Relaxed structures from a DFT study of interstitial H in Si2ON2 (Cmc21)

They can include metastable forms and reference structures, such as a clean host or a free molecule. Learned potentials proposed many of the starting structures, and made any amorphous part.

A periodic cell (HN32O16Si32, charge -1), relaxed in r2SCAN:
81
Lattice="8.8846 -5.5009 0 -8.8846 -5.5009 0 0 -5.5009 -9.712" pbc="T T T"
Si -2.888 -12.934 -9.697
Si 2.892 -12.931 -9.698
Si -1.577 -10.178 -9.701
Si 1.581 -10.175 -9.7
Si -2.828 -7.406 -9.694
Si 2.832 -7.403 -9.693
O -4.464 -12.597 -9.467
O 4.47 -12.599 -9.469
O 0.002 -9.878 -9.459
N -7.029 -11.684 -8.976
N 7.034 -11.689 -8.97
N -2.486 -8.929 -8.954
N 2.489 -8.926 -8.954
N -2.495 -14.445 -8.945
N 2.497 -14.44 -8.943
N -1.961 -11.687 -8.95
N 1.968 -11.684 -8.949
H 0.011 -5.306 -7.763
Si -1.578 -11.82 -7.278
Si 1.584 -11.815 -7.277
Si -6.025 -9.102 -7.265
Si 6.026 -9.102 -7.267
Si -2.864 -9.034 -7.275
Si 2.863 -9.024 -7.274
Si -1.352 -6.302 -7.284
Si 1.335 -6.288 -7.292
O 0.003 -12.131 -7.048
O -4.439 -9.39 -7.039
O 4.44 -9.379 -7.036
O -0.004 -7.122 -6.718
N -2.516 -7.512 -6.566
N 2.509 -7.503 -6.568
N -2.484 -13.075 -6.523
N 2.492 -13.07 -6.526
N -6.929 -10.333 -6.486
N -1.948 -10.305 -6.528
N 1.95 -10.3 -6.529
N 6.93 -10.336 -6.489
Si -1.573 -10.158 -4.859
Si 1.577 -10.153 -4.86
Si -6.013 -7.416 -4.857
Si -2.863 -7.398 -4.897
Si 2.864 -7.395 -4.902
Si 6.016 -7.419 -4.856
Si -1.575 -4.675 -4.839
Si 1.58 -4.671 -4.837
O 0.001 -9.861 -4.593
O -4.441 -7.101 -4.608
O 4.445 -7.099 -4.615
O 0.001 -4.366 -4.581
N -1.954 -11.67 -4.106
N 1.959 -11.667 -4.108
N -6.405 -8.912 -4.086
N -2.495 -8.911 -4.112
N 2.497 -8.907 -4.112
N 6.406 -8.918 -4.087
N -1.959 -6.177 -4.08
N 1.964 -6.173 -4.079
Si -2.885 -9.066 -2.442
Si 2.886 -9.062 -2.443
Si -7.3 -6.308 -2.436
Si -1.576 -6.333 -2.418
Si 1.58 -6.329 -2.418
Si 7.304 -6.312 -2.434
Si -2.85 -3.565 -2.419
Si 2.851 -3.561 -2.417
O 0.002 -12.101 -2.204
O -4.459 -9.377 -2.198
O 4.459 -9.377 -2.197
O 0.002 -6.651 -2.179
N -2.003 -10.325 -1.682
N 2.002 -10.321 -1.684
N -6.409 -7.561 -1.663
N -2.5 -7.572 -1.659
N 2.504 -7.568 -1.659
N 6.416 -7.567 -1.663
N -1.945 -4.821 -1.663
N 1.944 -4.816 -1.662
O 0.001 -9.695 -0.004
Si -7.327 -4.655 -0.024
Si 7.33 -4.661 -0.023

A periodic cell (HN32O16Si32, atomic moments summing to 0.5 μB), relaxed in r2SCAN:
81
Lattice="8.8846 -5.5009 0 -8.8846 -5.5009 0 0 -5.5009 -9.712" pbc="T T T"
O 0.002 -15.392 -9.507
O -4.44 -12.624 -9.475
O 4.442 -12.623 -9.475
O 0.001 -9.871 -9.468
N -2.487 -14.451 -8.96
N 2.491 -14.454 -8.961
N -6.931 -11.702 -8.96
N -1.948 -11.7 -8.958
N 1.949 -11.702 -8.958
N 6.931 -11.7 -8.96
N 2.496 -8.952 -8.961
N -2.494 -8.95 -8.96
Si -1.579 -11.836 -7.286
Si 1.58 -11.838 -7.286
Si -6.022 -9.095 -7.289
Si -2.871 -9.092 -7.289
Si 2.873 -9.093 -7.289
Si 6.024 -9.094 -7.288
Si -1.578 -6.345 -7.289
Si 1.578 -6.347 -7.289
H 0.023 -14.46 -7.218
O -4.445 -9.401 -7.051
O 4.447 -9.401 -7.052
O 0 -6.642 -7.051
O 0.001 -12.102 -7.028
N -2.486 -13.088 -6.531
N 2.488 -13.09 -6.53
N -6.905 -10.355 -6.52
N 6.909 -10.352 -6.519
N -1.964 -10.335 -6.527
N 1.967 -10.337 -6.528
N -2.488 -7.589 -6.53
N 2.488 -7.592 -6.529
Si -1.575 -10.19 -4.86
Si 1.577 -10.192 -4.861
Si -6.017 -7.443 -4.859
Si -2.867 -7.442 -4.859
Si 2.869 -7.444 -4.859
Si 6.019 -7.442 -4.86
Si -1.575 -4.696 -4.856
Si 1.579 -4.697 -4.856
O 0.002 -9.873 -4.623
O -4.442 -7.124 -4.62
O 4.444 -7.124 -4.621
O 0.002 -4.381 -4.62
N -1.949 -11.699 -4.104
N 1.95 -11.701 -4.104
N -6.393 -8.95 -4.102
N 2.496 -8.951 -4.102
N -2.493 -8.949 -4.101
N 6.397 -8.949 -4.101
N -1.949 -6.202 -4.099
N 1.95 -6.204 -4.098
Si -2.872 -9.097 -2.432
Si 2.874 -9.097 -2.433
Si 1.574 -6.35 -2.428
Si -7.309 -6.348 -2.434
Si -1.573 -6.349 -2.429
Si 7.311 -6.346 -2.434
Si -2.863 -3.596 -2.431
Si 2.865 -3.598 -2.431
O 0.001 -12.165 -2.193
O -4.445 -9.418 -2.189
O 4.447 -9.418 -2.19
O 0 -6.675 -2.184
N -1.954 -10.341 -1.679
N 1.957 -10.343 -1.68
N -6.392 -7.591 -1.675
N -2.495 -7.59 -1.675
N 2.496 -7.591 -1.674
N 6.393 -7.589 -1.675
N -1.943 -4.839 -1.674
N 1.946 -4.84 -1.675
Si -2.866 -7.443 -0.003
Si 2.868 -7.444 -0.003
Si -7.306 -4.697 -0.011
Si -1.572 -4.691 -0.002
Si 1.574 -4.692 -0.003
Si 7.308 -4.695 -0.011
Si -2.869 -1.941 -0.005
Si 2.871 -1.943 -0.005

A periodic cell (HN32O16Si32, charge +1), relaxed in r2SCAN:
81
Lattice="8.8846 -5.5009 0 -8.8846 -5.5009 0 0 -5.5009 -9.712" pbc="T T T"
Si 2.878 -12.944 -9.698
Si -7.306 -10.184 -9.699
Si 1.571 -10.195 -9.691
Si 2.85 -7.436 -9.697
O 0.008 -15.331 -9.462
O -4.461 -12.606 -9.454
O 4.448 -12.604 -9.449
O -0.006 -9.882 -9.386
N -2.495 -14.422 -8.953
N -1.965 -11.686 -8.961
N 6.943 -11.668 -8.962
N -2.489 -8.919 -8.965
N 2.526 -14.46 -8.936
N -6.959 -11.698 -8.941
N 1.955 -11.704 -8.939
N 2.486 -8.946 -8.941
Si -1.544 -11.917 -7.332
Si 1.607 -11.858 -7.271
Si -6.008 -9.118 -7.262
Si 2.861 -9.088 -7.273
Si 5.998 -9.08 -7.287
Si -2.921 -9.012 -7.326
Si -1.575 -6.306 -7.29
Si 1.56 -6.348 -7.269
O 0.015 -12.17 -7.034
O -4.419 -9.49 -6.991
O 4.435 -9.412 -7.03
O -0.017 -6.675 -7.021
H -0.848 -9.804 -6.879
N -1.757 -10.236 -6.581
N 2.522 -13.1 -6.516
N -2.522 -13.046 -6.53
N -6.942 -10.345 -6.512
N 1.931 -10.335 -6.519
N 6.942 -10.303 -6.53
N -2.517 -7.556 -6.534
N 2.481 -7.589 -6.51
Si -1.57 -4.669 -4.854
Si -1.542 -10.163 -4.764
Si 1.605 -10.191 -4.834
Si -6.019 -7.447 -4.834
Si -2.883 -7.41 -4.849
Si 2.861 -7.433 -4.839
Si 6 -7.43 -4.846
Si 1.569 -4.691 -4.838
O 0.023 -9.836 -4.596
O -4.449 -7.107 -4.592
O 4.437 -7.089 -4.608
O -0.001 -4.35 -4.604
N -1.948 -11.682 -4.111
N 1.94 -11.704 -4.087
N -6.39 -8.954 -4.084
N 2.519 -8.95 -4.085
N -2.513 -8.934 -4.107
N 6.385 -8.931 -4.101
N -1.944 -6.183 -4.104
N 1.931 -6.201 -4.081
Si -2.894 -9.082 -2.419
Si 2.879 -9.096 -2.408
Si 1.564 -6.353 -2.409
Si -7.312 -6.344 -2.412
Si -1.572 -6.334 -2.429
Si 7.313 -6.327 -2.422
Si -2.869 -3.58 -2.426
Si 2.852 -3.599 -2.409
O -0.006 -12.156 -2.185
O -4.456 -9.427 -2.172
O 4.452 -9.417 -2.16
O -0.01 -6.686 -2.168
N -1.94 -10.311 -1.678
N 1.952 -10.338 -1.659
N -6.402 -7.591 -1.656
N -2.523 -7.565 -1.683
N 2.498 -7.589 -1.654
N 6.38 -7.562 -1.681
N -1.924 -4.813 -1.676
N 1.92 -4.837 -1.653
Si -2.899 -7.427 -0.014
Si -1.57 -4.677 -0.007
Si 7.324 -4.656 -0.004
Si -2.868 -1.899 -0.014

A periodic cell (HN32O16Si32, atomic moments summing to 0.5 μB), relaxed in r2SCAN:
81
Lattice="8.8846 -5.5009 0 -8.8846 -5.5009 0 0 -5.5009 -9.712" pbc="T T T"
Si -2.877 -12.962 -9.671
Si 2.858 -12.961 -9.678
Si -7.321 -10.212 -9.686
Si -1.582 -10.212 -9.673
Si 1.562 -10.209 -9.679
Si 7.297 -10.215 -9.681
Si -2.881 -7.462 -9.673
Si 2.861 -7.461 -9.68
O -0.011 -15.408 -9.472
O -4.451 -12.639 -9.435
O 4.431 -12.643 -9.429
O -0.01 -9.888 -9.429
N -2.497 -14.471 -8.92
N 2.48 -14.47 -8.925
N -6.945 -11.719 -8.926
N -1.96 -11.718 -8.916
N 1.938 -11.717 -8.923
N 6.922 -11.718 -8.916
N -2.507 -8.971 -8.919
N 2.487 -8.969 -8.923
Si 1.566 -11.852 -7.25
Si -6.033 -9.113 -7.253
Si 2.866 -9.109 -7.251
Si 1.565 -6.367 -7.255
H -0.026 -14.457 -7.23
Si -1.59 -11.858 -7.243
Si -2.885 -9.113 -7.246
Si 6.014 -9.119 -7.245
Si -1.587 -6.368 -7.246
O -0.011 -12.116 -7.002
O -4.46 -9.425 -7.009
O 4.439 -9.428 -7.012
O -0.01 -6.682 -7.014
N -2.493 -13.114 -6.487
N 2.47 -13.107 -6.496
N -6.934 -10.367 -6.492
N -1.979 -10.358 -6.486
N 1.954 -10.352 -6.493
N 6.904 -10.374 -6.475
N -2.5 -7.612 -6.488
N 2.488 -7.603 -6.495
Si -1.584 -10.208 -4.82
Si 1.566 -10.206 -4.825
Si -6.032 -7.46 -4.826
Si -2.882 -7.464 -4.819
Si 2.863 -7.459 -4.822
Si 6.012 -7.458 -4.817
Si -1.585 -4.718 -4.807
Si 1.566 -4.712 -4.824
O -0.009 -9.881 -4.589
O -4.458 -7.144 -4.591
O 4.438 -7.14 -4.58
O -0.008 -4.401 -4.589
N -1.951 -11.718 -4.062
N 1.936 -11.716 -4.069
N -6.404 -8.967 -4.067
N -2.506 -8.969 -4.059
N 2.489 -8.966 -4.066
N 6.389 -8.967 -4.061
N -1.963 -6.223 -4.055
N 1.943 -6.218 -4.064
Si -2.884 -9.117 -2.389
Si 2.864 -9.115 -2.395
Si -7.321 -6.365 -2.397
Si -1.583 -6.372 -2.386
Si 1.564 -6.367 -2.394
Si 7.302 -6.369 -2.39
Si -2.875 -3.618 -2.39
Si 2.854 -3.614 -2.395
O -0.009 -12.191 -2.151
O -4.458 -9.44 -2.152
O 4.436 -9.442 -2.153
O -0.009 -6.696 -2.153
N -1.966 -10.363 -1.638
N 1.941 -10.358 -1.644
N -6.397 -7.605 -1.64
N -2.503 -7.612 -1.63
N 2.491 -7.606 -1.639
N 6.379 -7.61 -1.633
N -1.952 -4.858 -1.633
N 1.93 -4.856 -1.641

A periodic cell (HN32O16Si32, atomic moments summing to 0.5 μB), relaxed in r2SCAN:
81
Lattice="8.8846 -5.5009 0 -8.8846 -5.5009 0 0 -5.5009 -9.712" pbc="T T T"
Si 7.295 -10.176 -9.711
O -0.017 -15.352 -9.466
O -4.457 -12.598 -9.463
O 4.429 -12.604 -9.475
O -0.021 -9.853 -9.47
N -2.507 -14.431 -8.962
N 2.477 -14.426 -8.955
N -6.956 -11.675 -8.957
N -1.958 -11.685 -8.957
N 1.942 -11.674 -8.955
N 6.917 -11.684 -8.954
N -2.513 -8.935 -8.952
N 2.463 -8.918 -8.965
Si -1.57 -11.827 -7.287
Si 1.576 -11.824 -7.282
Si -6.031 -9.081 -7.283
Si -2.887 -9.089 -7.28
Si 2.835 -9.051 -7.297
Si 6.009 -9.059 -7.293
Si -1.61 -6.328 -7.28
Si 1.538 -6.316 -7.287
O 4.42 -9.317 -7.076
O 0.004 -12.153 -7.042
O -4.46 -9.428 -7.043
O -0.035 -6.641 -7.04
N -2.487 -13.066 -6.526
N 2.502 -13.066 -6.524
N -6.971 -10.309 -6.531
N -1.945 -10.319 -6.528
N 1.942 -10.309 -6.536
N 6.897 -10.319 -6.53
N -2.531 -7.575 -6.521
N 2.454 -7.556 -6.528
H 4.349 -11.13 -5.979
Si -1.561 -10.185 -4.856
Si 1.585 -10.169 -4.859
Si 2.851 -7.409 -4.862
Si 6 -7.418 -4.86
Si -1.619 -4.676 -4.857
Si 1.53 -4.674 -4.859
Si -2.878 -7.453 -4.841
Si -6.027 -7.437 -4.845
O 0.012 -9.865 -4.612
O 4.427 -7.074 -4.641
O -0.045 -4.365 -4.617
O -4.452 -7.253 -4.49
N -1.952 -11.689 -4.101
N 1.963 -11.671 -4.101
N -6.457 -8.932 -4.095
N -2.458 -8.943 -4.089
N 2.498 -8.921 -4.103
N 6.35 -8.931 -4.101
N -1.988 -6.182 -4.098
N 1.922 -6.179 -4.1
Si -2.882 -9.089 -2.43
Si 2.851 -9.07 -2.428
Si -7.314 -6.322 -2.434
Si -1.6 -6.331 -2.429
Si 1.55 -6.324 -2.429
Si 7.304 -6.334 -2.429
Si -2.889 -3.577 -2.425
Si 2.849 -3.579 -2.435
O -0.004 -12.152 -2.196
O -4.461 -9.418 -2.221
O 4.423 -9.387 -2.167
O -0.025 -6.65 -2.189
N -1.963 -10.331 -1.668
N 1.929 -10.313 -1.674
N -6.394 -7.563 -1.675
N -2.518 -7.577 -1.673
N 2.474 -7.563 -1.672
N 6.384 -7.575 -1.669
N -1.972 -4.823 -1.671
N 1.924 -4.816 -1.673
Si -2.885 -7.422 -0.003
Si 2.853 -7.418 -0.002
Si -7.328 -4.666 -0.001
Si -1.593 -4.674 -0.001
Si 1.552 -4.667 -0.004
Si -2.884 -1.925 0
Si 2.852 -1.912 -0.003

A periodic cell (HN32O16Si32, charge -1), relaxed in r2SCAN:
81
Lattice="8.8846 -5.5009 0 -8.8846 -5.5009 0 0 -5.5009 -9.712" pbc="T T T"
Si -1.584 -10.179 -9.696
Si 7.352 -10.211 -9.691
Si -2.874 -7.433 -9.694
Si -2.82 -12.986 -9.626
O 0.021 -15.342 -9.489
O 4.442 -12.577 -9.475
O -0.022 -9.826 -9.481
O -4.337 -12.93 -9.092
N 2.489 -14.391 -8.974
N 1.95 -11.62 -8.976
N 2.479 -8.82 -9.014
N -2.376 -14.477 -8.897
N -1.918 -11.692 -8.936
N 6.963 -11.718 -8.933
N -6.994 -11.649 -8.938
N -2.527 -8.949 -8.937
Si 2.878 -9.006 -7.372
Si -1.567 -11.832 -7.26
Si 1.584 -11.767 -7.305
Si -6.05 -9.053 -7.298
Si -2.905 -9.094 -7.269
Si 6.012 -9.097 -7.267
Si 1.546 -6.311 -7.292
Si -1.584 -6.349 -7.249
O 0.014 -12.107 -7.022
O -4.48 -9.404 -7.033
O 4.436 -9.402 -7.04
O -0.017 -6.656 -6.968
N 2.495 -13.03 -6.553
N 1.946 -10.255 -6.565
N -2.467 -13.092 -6.504
N 6.9 -10.354 -6.487
N -6.989 -10.282 -6.537
N -1.99 -10.334 -6.504
N -2.516 -7.592 -6.504
N 2.504 -7.525 -6.54
Si 1.563 -10.134 -4.897
Si -6.042 -7.402 -4.872
Si 2.857 -7.398 -4.873
Si 1.547 -4.654 -4.862
Si -1.593 -10.173 -4.838
Si -2.896 -7.436 -4.832
Si 6.008 -7.429 -4.846
Si -1.603 -4.689 -4.825
O -0.019 -9.83 -4.643
O -4.465 -7.103 -4.605
O 4.437 -7.089 -4.616
O -0.031 -4.359 -4.589
N -1.962 -11.684 -4.085
N 1.922 -11.648 -4.141
N -6.419 -8.91 -4.12
N -2.509 -8.936 -4.064
N 2.469 -8.898 -4.116
N 6.37 -8.936 -4.078
N -1.986 -6.194 -4.065
N 1.931 -6.16 -4.106
Si -7.319 -6.306 -2.458
Si -2.9 -9.098 -2.39
Si 2.824 -9.045 -2.443
Si -1.617 -6.343 -2.391
Si 1.541 -6.295 -2.43
Si 7.303 -6.34 -2.417
Si -2.902 -3.582 -2.41
Si 2.836 -3.547 -2.433
O -0.009 -12.16 -2.21
O -4.475 -9.427 -2.2
O 4.401 -9.353 -2.204
O -0.033 -6.65 -2.185
N 1.859 -10.266 -1.724
N 6.391 -7.584 -1.652
N -6.389 -7.542 -1.729
N 2.477 -7.53 -1.682
N 1.897 -4.784 -1.693
N -1.966 -10.342 -1.644
N -2.538 -7.587 -1.618
N -1.995 -4.832 -1.649
H -5.139 -5.854 -0.65
Si -5.808 -7.114 -0.095
Si 2.856 -7.376 -0.011
Si -7.291 -4.66 -0.018
Si 1.58 -4.568 -0.006

A periodic cell (HN32O16Si32, charge -1), relaxed in r2SCAN:
81
Lattice="8.8846 -5.5009 0 -8.8846 -5.5009 0 0 -5.5009 -9.712" pbc="T T T"
Si -2.91 -12.939 -9.673
Si -1.605 -10.186 -9.682
Si -2.867 -7.426 -9.703
O -4.497 -12.593 -9.451
O 4.435 -12.605 -9.504
Si 7.497 -10.138 -9.514
O -0.024 -9.878 -9.449
N 2.504 -14.436 -8.97
N -7.037 -11.655 -8.992
N 1.941 -11.685 -8.973
N 6.943 -11.729 -8.954
N 2.444 -8.917 -8.972
N -2.507 -14.413 -8.904
N -1.994 -11.682 -8.921
N -2.527 -8.948 -8.939
H 8.301 -10.173 -8.145
Si -1.594 -11.829 -7.257
Si 1.562 -11.826 -7.301
Si -6.018 -9.079 -7.3
Si -2.867 -9.062 -7.257
Si 2.833 -9.053 -7.305
Si -1.559 -6.27 -7.29
Si 1.521 -6.304 -7.3
Si 5.988 -9.07 -7.247
O -0.01 -12.149 -7.052
O 4.399 -9.352 -7.052
O -4.449 -9.392 -7.02
O -0.013 -6.687 -6.932
N 2.491 -13.066 -6.551
N 1.924 -10.31 -6.552
N 2.484 -7.538 -6.557
N -2.494 -13.067 -6.48
N -6.949 -10.311 -6.542
N -1.958 -10.319 -6.495
N -2.479 -7.566 -6.508
N 6.775 -10.36 -6.436
Si 1.573 -10.174 -4.874
Si -6.02 -7.438 -4.877
Si 2.871 -7.412 -4.884
Si 1.547 -4.681 -4.873
Si -1.578 -10.165 -4.819
Si -2.864 -7.433 -4.839
Si 6.028 -7.407 -4.81
Si -1.62 -4.692 -4.826
O 0.007 -9.846 -4.606
O -4.451 -7.131 -4.617
O 4.441 -7.092 -4.607
O -0.029 -4.381 -4.643
N 1.944 -11.692 -4.139
N -6.422 -8.939 -4.115
N -2.485 -8.929 -4.051
N 2.519 -8.934 -4.138
N 6.419 -8.913 -4.066
N 1.933 -6.188 -4.113
N -1.952 -11.663 -4.049
N -1.978 -6.187 -4.05
Si 2.927 -9.075 -2.47
Si -7.284 -6.323 -2.459
Si -2.867 -9.112 -2.36
Si -1.599 -6.353 -2.389
Si 1.551 -6.348 -2.441
Si 7.31 -6.268 -2.357
Si -2.811 -3.559 -2.403
Si 2.849 -3.591 -2.442
O 0.023 -12.064 -2.191
O -4.469 -9.402 -2.207
O 4.496 -9.329 -2.2
O -0.017 -6.671 -2.186
N 2.151 -10.385 -1.718
N -6.422 -7.595 -1.687
N 2.485 -7.587 -1.695
N 1.919 -4.833 -1.687
N -2.02 -10.339 -1.558
N -2.532 -7.573 -1.631
N 6.455 -7.582 -1.641
N -1.946 -4.834 -1.645
O 0.092 -9.621 -0.381
Si -7.288 -4.631 -0.108
Si 2.865 -7.426 -0.022
Si 1.546 -4.678 -0.014
Si 2.814 -1.904 -0.016

A periodic cell (HN64O32Si64, charge +1), relaxed in r2SCAN:
161
Lattice="-8.8846 0 9.712 8.8846 0 9.712 -8.8846 11.0019 0" pbc="T T T"
N -6.383 7.565 0.754
Si -2.867 1.929 2.422
Si -1.565 4.679 2.421
Si -6.023 7.421 2.428
Si -7.319 10.167 2.429
O -4.446 7.103 2.676
O -8.89 9.848 2.672
N -1.94 0.69 3.175
N 1.945 0.672 3.189
N -2.499 3.443 3.173
N -6.946 6.177 3.18
N -6.392 8.928 3.184
Si -1.571 0.832 4.847
Si -2.866 3.586 4.846
Si -1.565 6.335 4.846
Si -11.752 9.083 4.847
Si 1.569 0.822 4.861
Si -6.008 3.582 4.857
Si -7.309 6.323 4.856
Si -6.026 9.076 4.857
Si -2.885 9.073 4.862
O 0 1.156 5.099
O -4.437 3.911 5.095
O -8.879 6.653 5.102
O -4.448 9.412 5.097
N -6.367 2.066 5.612
N -2.498 2.074 5.601
N 2.498 2.064 5.611
N -6.94 4.814 5.612
N -1.938 4.828 5.598
N -6.382 7.563 5.608
N -2.496 7.575 5.604
N -10.827 10.324 5.604
N -6.947 10.315 5.617
Si -6.006 1.919 7.29
Si -2.867 1.931 7.27
Si 2.859 1.92 7.286
Si -7.311 4.667 7.286
Si -1.566 4.681 7.269
Si 1.572 4.672 7.281
Si -11.754 7.423 7.272
Si -6.015 7.418 7.282
Si -2.872 7.424 7.28
Si -10.455 10.173 7.272
Si -7.317 10.168 7.289
Si -1.576 10.175 7.292
O -4.433 1.596 7.534
O 4.433 1.59 7.529
O -8.885 4.34 7.526
O 0.001 4.348 7.524
O -4.441 7.096 7.523
O -8.889 9.843 7.536
N -6.935 0.677 8.038
N -1.932 0.69 8.027
N 1.926 0.683 8.042
N -6.383 3.427 8.043
N -2.496 3.442 8.024
N 2.496 3.431 8.036
N -10.822 6.187 8.03
N -6.938 6.176 8.038
N -1.937 6.189 8.029
N 1.947 6.179 8.036
N -11.392 8.938 8.026
N -6.385 8.929 8.037
N -2.506 8.939 8.03
Si -7.306 0.824 9.712
Si -1.571 0.83 9.689
Si 1.576 0.825 9.716
Si 7.321 0.838 9.711
Si -11.756 3.588 9.711
Si -6.011 3.573 9.715
Si -2.867 3.602 9.687
Si 2.868 3.581 9.708
Si -10.45 6.334 9.704
Si -7.308 6.324 9.711
Si -1.565 6.343 9.7
Si 1.575 6.327 9.708
Si -14.908 9.076 9.711
Si -11.773 9.075 9.69
Si -6.007 9.072 9.707
Si -2.869 9.087 9.708
O -0.005 1.137 10.007
O -8.876 1.164 9.952
O -4.436 3.9 9.963
O 4.439 3.905 9.956
O -8.879 6.657 9.958
O 0.005 6.66 9.954
O -13.335 9.408 9.955
O -4.44 9.409 9.954
N -6.36 2.055 10.472
N -2.494 2.081 10.452
N 2.496 2.07 10.466
N 6.386 2.076 10.459
N -10.827 4.829 10.461
N -6.939 4.811 10.466
N -1.937 4.828 10.455
N 1.939 4.816 10.465
N -11.376 7.582 10.463
N -6.379 7.564 10.464
N -2.494 7.576 10.458
N -15.831 10.315 10.468
N -10.842 10.325 10.455
N -6.932 10.316 10.465
N -1.938 10.327 10.456
Si -6.015 1.903 12.148
Si 2.876 1.929 12.135
Si -2.92 1.996 12.094
Si -7.305 4.667 12.139
Si -1.564 4.694 12.125
Si 1.573 4.669 12.137
Si -11.767 7.42 12.129
Si -6.003 7.413 12.135
Si -2.865 7.431 12.131
Si -10.428 10.09 12.086
Si -7.277 10.165 12.135
Si -1.574 10.181 12.133
O -4.423 1.53 12.416
O 4.443 1.599 12.382
O -8.878 4.348 12.386
O -0.003 4.322 12.381
O -4.432 7.089 12.379
O -8.868 9.847 12.374
H -0.861 1.2 12.556
N -1.767 0.768 12.84
N 1.931 0.686 12.889
N -6.366 3.422 12.889
N -2.506 3.447 12.886
N 2.497 3.43 12.897
N -10.82 6.2 12.883
N -6.93 6.176 12.893
N -1.929 6.191 12.885
N -6.372 8.926 12.895
N -2.504 8.94 12.885
N -11.407 8.961 12.889
Si 1.607 0.824 14.575
Si -6.02 3.573 14.57
Si -2.878 3.599 14.57
Si -7.308 6.326 14.564
Si -1.564 6.337 14.561
Si -6.006 9.07 14.571
Si -1.549 0.842 14.659
O 0.019 1.169 14.801
O -4.445 3.902 14.815
O -8.88 6.663 14.805
O -4.439 9.407 14.815
N -2.515 2.072 15.316
N -6.945 4.814 15.318
N -1.937 4.821 15.314
N -6.38 7.563 15.321
N -2.496 7.571 15.313
N -10.835 10.325 15.311
N -6.94 10.314 15.319
Si -2.886 1.929 17.008
Si -1.569 4.675 16.993
Si -6.012 7.419 16.995
Si -7.309 10.17 16.996
O -4.439 7.097 17.239
O -8.888 9.854 17.221
N -1.937 0.692 17.741
N -2.509 3.439 17.744
N -6.39 8.928 17.75

A periodic cell (HN64O32Si64, charge -1), relaxed in r2SCAN:
161
Lattice="-8.8846 0 9.712 8.8846 0 9.712 -8.8846 11.0019 0" pbc="T T T"
N -6.383 7.685 0.701
Si -5.989 7.488 2.342
Si -2.874 1.923 2.437
Si -1.557 4.667 2.44
Si -10.455 10.175 2.447
Si -7.326 10.181 2.422
O -4.428 7.093 2.668
O -8.895 9.854 2.738
N -1.959 0.68 3.201
N 1.925 0.703 3.187
N -2.483 3.426 3.193
N -6.924 6.238 3.157
N -6.367 8.966 3.178
Si -6.012 3.6 4.843
Si -7.294 6.359 4.826
Si -6.005 9.099 4.841
Si -1.578 0.828 4.873
Si 1.569 0.842 4.856
Si -2.864 3.58 4.864
Si -1.568 6.325 4.866
Si -11.757 9.079 4.87
O -0.006 1.156 5.118
O -4.436 3.913 5.096
O -8.873 6.667 5.093
O -4.431 9.415 5.106
N -6.397 2.094 5.596
N -2.504 2.07 5.622
N 2.498 2.082 5.613
N -6.929 4.847 5.596
N -1.938 4.817 5.623
N -6.38 7.594 5.605
N -2.489 7.572 5.62
N -10.838 10.321 5.632
N -6.938 10.335 5.612
Si -6.045 1.935 7.275
Si -2.887 1.926 7.294
Si 2.869 1.947 7.286
Si -7.296 4.695 7.271
Si -1.566 4.671 7.294
Si 1.576 4.701 7.289
Si -11.76 7.421 7.309
Si -6.005 7.448 7.271
Si -2.859 7.428 7.292
Si -10.477 10.172 7.31
Si -7.318 10.191 7.282
Si -1.568 10.177 7.287
O -4.465 1.633 7.502
O 4.441 1.612 7.533
O 0.006 4.347 7.528
O -8.869 4.364 7.517
O -4.435 7.12 7.53
O -8.893 9.863 7.538
N -7.04 0.735 7.999
N 1.938 0.703 8.034
N -6.376 3.456 8.031
N 2.512 3.46 8.037
N -6.914 6.2 8.027
N -1.945 6.181 8.048
N 1.933 6.207 8.027
N -2.489 8.935 8.049
N -6.382 8.954 8.036
N -1.96 0.685 8.05
N -2.488 3.43 8.05
N -10.814 6.18 8.052
N -11.404 8.933 8.082
H -14.024 10.657 9.056
Si -14.675 9.4 9.62
Si -7.33 0.84 9.708
Si -1.57 0.832 9.719
Si 7.313 0.833 9.723
Si 1.576 0.856 9.708
Si -11.746 3.576 9.721
Si -6 3.581 9.704
Si -2.856 3.581 9.721
Si 2.872 3.624 9.711
Si -10.396 6.3 9.72
Si -7.257 6.331 9.702
Si -1.556 6.336 9.719
Si 1.606 6.433 9.711
Si -6.004 9.102 9.708
Si -2.859 9.085 9.722
Si -11.693 9.031 9.786
O 0.003 1.179 9.948
O -8.825 6.623 9.938
O -8.902 1.202 9.965
O -4.428 3.909 9.953
O 4.455 3.917 9.956
O 0.004 6.667 9.954
O -4.431 9.427 9.955
O -13.204 9.082 10.328
N -6.389 2.084 10.459
N -2.493 2.071 10.479
N 2.495 2.104 10.46
N 6.371 2.062 10.475
N -10.79 4.794 10.471
N -6.901 4.831 10.47
N -1.933 4.824 10.475
N 1.963 4.877 10.451
N -11.232 7.541 10.511
N -6.36 7.588 10.462
N -2.5 7.571 10.474
N -15.893 10.348 10.483
N -10.783 10.324 10.477
N -6.931 10.345 10.463
N -1.93 10.32 10.481
Si -6.024 1.927 12.133
Si -2.872 1.928 12.148
Si 2.866 1.959 12.133
Si -7.293 4.685 12.138
Si -1.556 4.682 12.147
Si 1.593 4.731 12.121
Si -11.74 7.414 12.143
Si -6.005 7.443 12.141
Si -2.866 7.425 12.148
Si -7.298 10.199 12.138
Si -10.441 10.176 12.155
O -4.446 1.61 12.389
O 4.435 1.614 12.385
O -8.864 4.351 12.387
O 0.02 4.378 12.381
O -4.438 7.099 12.392
O -8.865 9.869 12.402
N -1.951 0.683 12.901
N 1.938 0.715 12.881
N -6.369 3.446 12.894
N -2.482 3.437 12.903
N 2.512 3.473 12.879
N -10.828 6.165 12.915
N -6.94 6.203 12.887
N -1.943 6.187 12.907
N -11.353 8.925 12.908
N -2.504 8.934 12.906
N -6.367 8.958 12.887
Si -1.578 0.835 14.572
Si 1.565 0.851 14.557
Si -6.011 3.59 14.57
Si -2.863 3.586 14.573
Si -7.305 6.341 14.566
Si -1.563 6.341 14.579
Si -11.746 9.081 14.57
Si -6.016 9.094 14.572
O -0.009 1.175 14.801
O -4.435 3.912 14.815
O -8.88 6.655 14.815
O -4.441 9.415 14.818
N -2.502 2.075 15.331
N -6.939 4.83 15.32
N -1.935 4.825 15.329
N -6.377 7.577 15.308
N -2.487 7.578 15.345
N -10.829 10.329 15.328
N -6.952 10.342 15.299
Si -2.868 1.925 17.005
Si -1.561 4.676 17
Si -6.021 7.45 17
Si -7.313 10.183 16.984
O -4.444 7.08 17.229
O -8.888 9.839 17.222
N -6.38 8.949 17.706
N -1.951 0.679 17.762
N -2.482 3.432 17.759
